Computed properties of Al3NS3 (R-3m)

Al3NS3 was built from Al3NO3 (R-3m) by replacing O by S.

We optimised the atoms and lattice with plane-wave PBE in VASP, keeping the symmetry. We then ran the hybrid HSE06 (VASP) and mBJ (VASP) on the result. For comparison we relaxed it with the machine-learned potential MACE-MPA-0+D3(BJ).

Computing times, on virtual CPUs of a shared server
Method | k-points | One run
PBE (VASP) | 5×5×5 | 3.5 min on 1 CPU
mBJ (VASP) | 5×5×5 | 3.5 min on 2 CPUs
HSE06 (VASP) | 3×3×3 | 4.3 min on 8 CPUs
MACE-MPA-0+D3(BJ) | n/a | under 1 s on 1 CPU
One run is the wall time to compute the 14-atom cell from scratch, at fixed geometry with those k-points, plus any analysis of its bands, orbitals and charges, which differs between methods.

The HSE06 k-mesh misses a band edge, which was reached by a step of 0.15 eV along the PBE bands. The formation energy's elemental references include the S8 molecule. In PBE, the valence edge lies off the points of symmetry and was only roughly located, which at times puts the hole mass 10% or more off.

{"space_group": "R-3m (No. 166, hexagonal axes)", "abc_angstrom": [6.697, 6.697, 16.525], "angles": [90, 90, 120], "sites": [["N", "6c", 0, 0, 0.2838], ["S", "18h", 0.1648, 0.3295, 0.088], ["Al", "6c", 0, 0, 0.1705], ["Al", "3b", 0, 0, 0.5], ["Al", "9e", 0, 0.5, 0]]}

Property | Method and value
Band gap (eV) | PBE gives 1.42, HSE06 gives 2.39, mBJ gives 2.45
Formation energy (eV/atom) | PBE gives −0.968, MACE-MPA-0+D3(BJ) gives −1.099
Volume per atom (Å³) | PBE gives 15.28, MACE-MPA-0+D3(BJ) gives 14.98
Bulk modulus (GPa) | MACE-MPA-0+D3(BJ) gives 119
Harmonic-mean electron mass (m_e) | PBE gives 0.249, mBJ gives 0.313
Harmonic-mean hole mass (m_e) | PBE gives 0.66, mBJ gives 0.75

In PBE the gap is indirect; the valence edge is mainly S p; the conduction edge is mainly Al s.

At 0 K, MACE-MPA-0+D3(BJ) finds no imaginary vibration at the zone centre.